Relaxed structures: Pt2Si

In Pt2Si, one Pt atom in 18 (4-fold site) was replaced by Co or Zn. All runs used one cell of 27 atoms, in which the atoms and the lattice relaxed.

Pt2Si (P31m), relaxed in HSE12s:
{"group": "P31m", "cell": {"a": 6.453, "c": 3.574}, "sites": [["Pt", "3c", 0, 0.3839, 0.0021], ["Pt", "3c", 0, 0.7249, 0.5021], ["Si", "1a", 0, 0, 0.0014], ["Si", "2b", "1/3", "2/3", 0.4931]]}

Co substituting for Pt (4-fold site) in Pt2Si (P31m), 1 in 18, relaxed in PBEsol:
27
Lattice="3.1717 5.6329 3.5729 6.3446 0 -3.5741 -3.1717 5.6329 -3.5729" pbc="T T T"
Pt 1.459 5.633 -5.41
Pt 4.102 4.092 -5.342
Pt 4.102 7.174 -5.342
Pt 5.158 2.189 -3.552
Pt 1.841 3.551 -3.576
Si -3.1 5.633 -3.577
Pt -0.652 5.633 -3.551
Pt 5.668 5.633 -3.593
Pt 1.841 7.715 -3.576
Pt 5.158 9.077 -3.552
Si 3.163 5.633 -3.545
Si 3.184 1.882 -1.91
Si 3.184 9.384 -1.91
Pt 0.865 1.569 -1.799
Si 0.116 3.882 -1.796
Pt 4.011 4.081 -1.783
Co 1.57 5.633 -1.804
Pt 4.011 7.185 -1.783
Si 0.116 7.384 -1.796
Pt 0.865 9.696 -1.799
Si 6.352 3.726 -1.699
Pt 7.768 5.633 -1.707
Si 6.352 7.54 -1.699
Pt 1.774 3.572 -0.002
Si 3.081 5.633 -0.02
Pt 5.547 5.633 0.006
Pt 1.774 7.694 -0.002

Co substituting for Pt (4-fold site) in Pt2Si (P31m), 1 in 18, relaxed in r2SCAN:
27
Lattice="3.16 5.6536 3.6223 6.3286 0 -3.6302 -3.16 5.6536 -3.6223" pbc="T T T"
Pt 1.469 5.654 -5.476
Pt 4.099 4.096 -5.425
Pt 4.099 7.211 -5.425
Pt 5.638 5.654 -3.658
Pt 5.126 2.174 -3.606
Pt 1.822 3.584 -3.618
Si -3.084 5.654 -3.626
Pt -0.65 5.654 -3.584
Si 3.166 5.654 -3.59
Pt 1.822 7.724 -3.618
Pt 5.126 9.133 -3.606
Si 3.19 1.888 -1.967
Si 3.19 9.42 -1.967
Pt 0.876 1.586 -1.817
Si 0.126 3.905 -1.832
Pt 4.012 4.087 -1.804
Co 1.59 5.654 -1.831
Pt 4.012 7.221 -1.804
Si 0.126 7.402 -1.832
Pt 0.876 9.721 -1.817
Si 6.346 3.74 -1.739
Pt 7.754 5.654 -1.733
Si 6.346 7.567 -1.739
Pt 1.722 3.623 -0.005
Si 3.079 5.654 -0.019
Pt 5.524 5.654 0.013
Pt 1.722 7.684 -0.005

Co substituting for Pt (4-fold site) in Pt2Si (P31m), 1 in 18, relaxed in HSE06:
27
Lattice="3.165 5.632 3.5889 6.3329 0 -3.5917 -3.165 5.632 -3.5889" pbc="T T T"
Pt 4.09 4.09 -5.368
Pt 1.462 5.632 -5.421
Pt 4.09 7.174 -5.368
Pt 5.121 2.173 -3.572
Pt 1.834 3.553 -3.578
Si -3.099 5.632 -3.591
Pt -0.658 5.632 -3.56
Pt 5.644 5.632 -3.606
Pt 1.834 7.711 -3.578
Pt 5.121 9.091 -3.572
Si 3.143 5.632 -3.541
Si 3.179 1.879 -1.912
Si 3.179 9.385 -1.912
Pt 0.865 1.567 -1.806
Si 0.121 3.889 -1.793
Pt 4.018 4.075 -1.788
Co 1.56 5.632 -1.802
Pt 4.018 7.189 -1.788
Si 0.121 7.375 -1.793
Pt 0.865 9.697 -1.806
Si 6.352 3.728 -1.745
Pt 7.768 5.632 -1.735
Si 6.352 7.536 -1.745
Pt 1.78 3.565 -0.01
Si 3.08 5.632 -0.038
Pt 5.55 5.632 0.006
Pt 1.78 7.699 -0.01

Co substituting for Pt (4-fold site) in Pt2Si (P31m), 1 in 18, relaxed in HSE12s:
27
Lattice="3.17 5.6202 3.5786 6.3482 0 -3.586 -3.17 5.6202 -3.5786" pbc="T T T"
Pt 4.075 4.064 -5.382
Pt 1.501 5.62 -5.424
Pt 4.075 7.176 -5.382
Pt 5.101 2.163 -3.588
Si -3.097 5.62 -3.589
Si 3.179 5.62 -3.565
Pt 5.657 5.62 -3.641
Pt 5.101 9.077 -3.588
Pt 1.763 3.602 -3.546
Pt -0.633 5.62 -3.524
Pt 1.763 7.638 -3.546
Si 3.206 1.87 -1.891
Si 3.206 9.371 -1.891
Pt 0.897 1.563 -1.777
Si 6.364 3.739 -1.756
Si 0.081 3.849 -1.753
Pt 4.036 4.067 -1.796
Co 1.602 5.62 -1.789
Pt 4.036 7.174 -1.796
Si 0.081 7.391 -1.753
Si 6.364 7.502 -1.756
Pt 0.897 9.678 -1.777
Pt 7.8 5.62 -1.744
Pt 1.786 3.609 -0.029
Si 3.156 5.62 -0.007
Pt 5.585 5.62 0.008
Pt 1.786 7.632 -0.029

Zn substituting for Pt (4-fold site) in Pt2Si (P31m), 1 in 18, relaxed in PBEsol:
27
Lattice="3.2382 5.6845 3.5122 6.477 0 -3.5127 -3.2382 5.6845 -3.5122" pbc="T T T"
Pt 4.108 4.03 -5.278
Pt 1.486 5.684 -5.279
Pt 4.108 7.339 -5.278
Pt 5.8 5.684 -3.65
Si 3.329 5.684 -3.601
Pt 5.212 2.147 -3.517
Si -3.176 5.684 -3.485
Pt 5.212 9.222 -3.517
Pt 1.807 3.653 -3.438
Pt -0.658 5.684 -3.368
Pt 1.807 7.716 -3.438
Si 3.286 1.915 -1.823
Pt 4.123 4.138 -1.794
Zn 1.513 5.684 -1.767
Pt 4.123 7.231 -1.794
Si 3.286 9.454 -1.823
Pt 0.964 1.554 -1.707
Si -0.04 3.707 -1.716
Si 6.471 3.838 -1.727
Pt 7.96 5.684 -1.742
Si 6.471 7.531 -1.727
Si -0.04 7.661 -1.716
Pt 0.964 9.815 -1.707
Pt 1.893 3.682 -0.072
Pt 1.893 7.687 -0.072
Pt 5.733 5.684 -0.002
Si 3.329 5.684 0.057

Zn substituting for Pt (4-fold site) in Pt2Si (P31m), 1 in 18, relaxed in r2SCAN:
27
Lattice="3.2211 5.7027 3.5798 6.437 0 -3.575 -3.2211 5.7027 -3.5798" pbc="T T T"
Pt 4.075 4.034 -5.375
Pt 1.523 5.703 -5.395
Pt 4.075 7.371 -5.375
Si 3.31 5.703 -3.671
Pt 5.764 5.703 -3.729
Pt 5.16 2.151 -3.587
Si -3.138 5.703 -3.56
Pt 5.16 9.255 -3.587
Pt 1.72 3.703 -3.493
Pt 1.72 7.702 -3.493
Pt -0.66 5.703 -3.419
Si 3.291 1.916 -1.849
Si 6.444 3.863 -1.766
Pt 4.091 4.157 -1.835
Zn 1.542 5.703 -1.794
Pt 7.949 5.703 -1.765
Pt 4.091 7.248 -1.835
Si 6.444 7.542 -1.766
Si 3.291 9.489 -1.849
Pt 0.973 1.562 -1.741
Si -0.037 3.722 -1.721
Si -0.037 7.684 -1.721
Pt 0.973 9.843 -1.741
Pt 1.847 3.719 -0.076
Pt 1.847 7.686 -0.076
Pt 5.71 5.703 -0.004
Si 3.326 5.703 0.064

Zn substituting for Pt (4-fold site) in Pt2Si (P31m), 1 in 18, relaxed in HSE06:
27
Lattice="3.2249 5.6795 3.548 6.4465 0 -3.5451 -3.2249 5.6795 -3.548" pbc="T T T"
Pt 4.081 4.034 -5.33
Pt 1.504 5.679 -5.329
Pt 4.081 7.325 -5.33
Pt 5.782 5.679 -3.684
Pt 5.167 2.149 -3.552
Si 3.322 5.679 -3.639
Pt 5.167 9.21 -3.552
Pt 1.775 3.647 -3.469
Si -3.162 5.679 -3.523
Pt 1.775 7.711 -3.469
Pt -0.654 5.679 -3.402
Si 3.278 1.912 -1.821
Pt 4.1 4.142 -1.81
Zn 1.527 5.679 -1.788
Pt 7.955 5.679 -1.759
Pt 4.1 7.217 -1.81
Si 3.278 9.447 -1.821
Pt 0.957 1.544 -1.727
Si -0.048 3.691 -1.732
Si 6.451 3.84 -1.747
Si 6.451 7.519 -1.747
Si -0.048 7.668 -1.732
Pt 0.957 9.815 -1.727
Pt 1.861 3.677 -0.075
Pt 1.861 7.682 -0.075
Pt 5.725 5.679 -0.004
Si 3.329 5.679 0.061

Zn substituting for Pt (4-fold site) in Pt2Si (P31m), 1 in 18, relaxed in HSE12s:
27
Lattice="3.2171 5.6673 3.5431 6.4303 0 -3.5395 -3.2171 5.6673 -3.5431" pbc="T T T"
Pt 4.068 4.026 -5.322
Pt 1.502 5.667 -5.316
Pt 4.068 7.308 -5.322
Pt 5.773 5.667 -3.68
Si 3.317 5.667 -3.636
Pt 5.144 2.143 -3.546
Pt 1.768 3.635 -3.462
Si -3.158 5.667 -3.515
Pt 1.768 7.699 -3.462
Pt 5.144 9.191 -3.546
Pt -0.651 5.667 -3.394
Si 3.269 1.909 -1.811
Si 6.437 3.835 -1.754
Pt 4.09 4.137 -1.808
Zn 1.528 5.667 -1.784
Pt 7.944 5.667 -1.76
Pt 4.09 7.197 -1.808
Si 6.437 7.5 -1.754
Si 3.269 9.425 -1.811
Pt 0.953 1.536 -1.724
Si -0.051 3.678 -1.73
Si -0.051 7.656 -1.73
Pt 0.953 9.798 -1.724
Pt 1.858 3.662 -0.075
Pt 1.858 7.673 -0.075
Pt 5.719 5.667 -0.006
Si 3.328 5.667 0.06
